Monoclinic Sr4Ca2SnGeSe8 from first principles

This crystal was derived from Sr2CaSnTe4 (P2/m) by replacing 50% of the Sn by Ge in an ordered pattern, then replacing Te by Se.

VASP relaxed the cell in r2SCAN, with PBE PAW potentials (Ca_sv, Ge_d, Se, Sr_sv, Sn_d), a 500 eV cutoff, Gaussian smearing of 0.02 eV. That geometry also served for the hybrid HSE06 (VASP). A copy was also relaxed with PBEsol (VASP).

Computing times, on virtual CPUs of a shared AMD EPYC server
Method | k-points | One run
r2SCAN (VASP) | 4×4×4 | not given
r2SCAN (GPAW) | 4×4×4 | 25 min on 8 CPUs
PBEsol (VASP) | 4×4×4 | not given
GLLB-SC (GPAW) | 4×4×4 | 4 min on 8 CPUs
mBEEF (VASP) | 4×4×4 | not given
N12-SX (VASP) | 2×2×2 | not given
HSE06 (VASP) | 2×2×2 | not given
One run is the wall time to compute the 16-atom cell from scratch, at fixed geometry with those k-points, plus any analysis of its bands, orbitals and charges, which differs between methods.

data_Sr4Ca2SnGeSe8
_symmetry_space_group_name_H-M 'C2/m'
_symmetry_Int_Tables_number 12
_cell_length_a 14.918
_cell_length_b 8.629
_cell_length_c 8.632
_cell_angle_alpha 90
_cell_angle_beta 125.09
_cell_angle_gamma 90
loop_
_atom_site_label
_atom_site_fract_x
_atom_site_fract_y
_atom_site_fract_z
Ca1 0.25 0.25 0
Sr1 0 0 0
Sr2 0 0.5 0
Sr3 0.25 0.25 0.5
Ge1 0 0 0.5
Sn1 0 0.5 0.5
Se1 0.2426 0 0.7513
Se2 0.2521 0 0.243
Se3 0.0047 0.2444 0.7452

Sr has 6 Se at 3.08 to 3.14 Å; Ca has 6 Se at 3.00 Å; Sn has 6 Se at 3.03 Å.

Method | Band gap (eV) | Formation energy (eV/atom) | Volume per atom (Å³) | Harmonic-mean electron mass (m_e)
r2SCAN | 1.94 | −1.791 | 28.41 | 0.317
HSE06 | 2.29 | n/a | n/a | n/a
PBEsol | 1.61 | −1.589 | 27.43 | n/a

In r2SCAN the valence edge is mainly Se p and Sn s.

At 0 K, the machine-learned potential PET-OMat-S finds it unstable, with imaginary vibration at the zone centre (down to 40i cm⁻¹).